Relaxed structures: RuNi8

In RuNi8, a fraction x of the Ni atoms was replaced by Cu. Every composition used one cell of 9 atoms with 8 of these sites, and the atoms and the lattice relaxed.

RuNi8 (I4/mmm), spin-polarized, relaxed in HSE12s:
{"group": "I4/mmm", "cell": {"a": 7.828, "c": 3.59}, "sites": [["Ni", "8h", 0.169, 0.169, 0.5], ["Ni", "8i", 0, 0.3406, 0], ["Ru", "2a", 0, 0, 0]]}

RuNi8 (I4/mmm), spin-polarized, relaxed in HSE06:
{"group": "I4/mmm", "cell": {"a": 7.724, "c": 3.504}, "sites": [["Ni", "8h", 0.1686, 0.1686, 0.5], ["Ni", "8i", 0, 0.3376, 0], ["Ru", "2a", 0, 0, 0]]}

RuCu3Ni5 (Imm2), spin-polarized, relaxed in PBEsol:
{"group": "Imm2", "cell": {"a": 3.556, "b": 7.483, "c": 7.498}, "sites": [["Cu", "2a", 0, 0, 0.341], ["Cu", "4d", 0, 0.3293, 0.3286], ["Ni", "2a", 0, 0, 0.6686], ["Ni", "4d", 0, 0.3333, 0.6636], ["Ni", "4d", 0, 0.3341, 0.0011], ["Ru", "2a", 0, 0, 0.0039]]}

RuCu4Ni4 (I4/mmm), spin-polarized, relaxed in PBEsol:
{"group": "I4/mmm", "cell": {"a": 7.468, "c": 3.617}, "sites": [["Cu", "8h", 0.1698, 0.1698, 0.5], ["Ni", "8i", 0, 0.3365, 0], ["Ru", "2a", 0, 0, 0]]}

RuCu4Ni4 (I4/mmm), spin-polarized, relaxed in HSE12s:
{"group": "I4/mmm", "cell": {"a": 7.581, "c": 3.861}, "sites": [["Cu", "8h", 0.1687, 0.1687, 0.5], ["Ni", "8i", 0, 0.3404, 0], ["Ru", "2a", 0, 0, 0]]}

RuCu4Ni4 (I4/mmm), spin-polarized, relaxed in HSE06:
{"group": "I4/mmm", "cell": {"a": 7.565, "c": 3.775}, "sites": [["Cu", "8h", 0.1691, 0.1691, 0.5], ["Ni", "8i", 0, 0.3386, 0], ["Ru", "2a", 0, 0, 0]]}

RuCu6Ni2 (Immm), spin-polarized, relaxed in PBEsol:
{"group": "Immm", "cell": {"a": 3.617, "b": 7.483, "c": 7.586}, "sites": [["Cu", "4i", 0, 0, 0.3388], ["Cu", "8l", 0, 0.3311, 0.3304], ["Ni", "4g", 0, 0.3326, 0], ["Ru", "2a", 0, 0, 0]]}

RuCu6Ni2 (Immm), spin-polarized, relaxed in HSE06 (doubtful):
{"group": "Immm", "cell": {"a": 3.742, "b": 7.65, "c": 7.718}, "sites": [["Cu", "4i", 0, 0, 0.3365], ["Cu", "8l", 0, 0.3321, 0.331], ["Ni", "4g", 0, 0.3312, 0], ["Ru", "2a", 0, 0, 0]]}

RuCu8 (I4/mmm), relaxed in PBEsol:
{"group": "I4/mmm", "cell": {"a": 7.617, "c": 3.607}, "sites": [["Cu", "8h", 0.1692, 0.1692, 0.5], ["Cu", "8i", 0, 0.3354, 0], ["Ru", "2a", 0, 0, 0]]}

RuCu8 (I4/mmm), relaxed in HSE12s:
{"group": "I4/mmm", "cell": {"a": 7.708, "c": 3.727}, "sites": [["Cu", "8h", 0.1677, 0.1677, 0.5], ["Cu", "8i", 0, 0.3341, 0], ["Ru", "2a", 0, 0, 0]]}

RuCu8 (I4/mmm), relaxed in HSE06:
{"group": "I4/mmm", "cell": {"a": 7.683, "c": 3.714}, "sites": [["Cu", "8h", 0.1681, 0.1681, 0.5], ["Cu", "8i", 0, 0.3344, 0], ["Ru", "2a", 0, 0, 0]]}
